Relaxed structures: Mo2S2SeTe

One point defect at a time was put into Mo2S2SeTe: Se vacancy; Te vacancy. The perfect cell has 24 atoms. Its lattice was held, and the atoms relaxed.

Mo2S2SeTe (P3m1), relaxed in PBE+D3(BJ) (VASP):
{"group": "P3m1", "cell": {"a": 3.265, "c": 12.659}, "sites": [["Mo", "1a", 0, 0, 0.2293], ["Mo", "1c", "2/3", "1/3", 0.7636], ["S", "1a", 0, 0, 0.8833], ["S", "1c", "2/3", "1/3", 0.1113], ["Se", "1a", 0, 0, 0.63], ["Te", "1c", "2/3", "1/3", 0.3824]]}

A neutral Se vacancy in Mo2S2SeTe (P3m1), 24-atom cell, spin-polarized, relaxed in PBE+D3(BJ) (VASP):
{"group": "P3m1", "cell": {"a": 6.529, "c": 12.659}, "sites": [["Mo", "1a", 0, 0, 0.7713], ["Mo", "1b", "1/3", "2/3", 0.236], ["Mo", "3d", 0.3254, 0.1627, 0.2362], ["Mo", "3d", 0.5001, 0.0002, 0.7706], ["S", "1a", 0, 0, 0.1166], ["S", "1b", "1/3", "2/3", 0.8885], ["S", "3d", 0.3338, 0.1669, 0.8886], ["S", "3d", 0.5035, 0.0069, 0.1177], ["Se", "3d", 0.0017, 0.5009, 0.3696], ["Te", "1b", "1/3", "2/3", 0.6175], ["Te", "3d", 0.3322, 0.1661, 0.6173]]}

A neutral Te vacancy in Mo2S2SeTe (P3m1), 24-atom cell, relaxed in PBE+D3(BJ) (VASP):
{"group": "P3m1", "cell": {"a": 6.529, "c": 12.659}, "sites": [["Mo", "1a", 0, 0, 0.2353], ["Mo", "1c", "2/3", "1/3", 0.7722], ["Mo", "3d", 0.0002, 0.5001, 0.236], ["Mo", "3d", 0.159, 0.3181, 0.7712], ["S", "1a", 0, 0, 0.8932], ["S", "1c", "2/3", "1/3", 0.1163], ["S", "3d", 0.0082, 0.5041, 0.8869], ["S", "3d", 0.1669, 0.3338, 0.1163], ["Se", "1c", "2/3", "1/3", 0.3694], ["Se", "3d", 0.166, 0.332, 0.3696], ["Te", "3d", 0.5007, 0.0015, 0.6186]]}
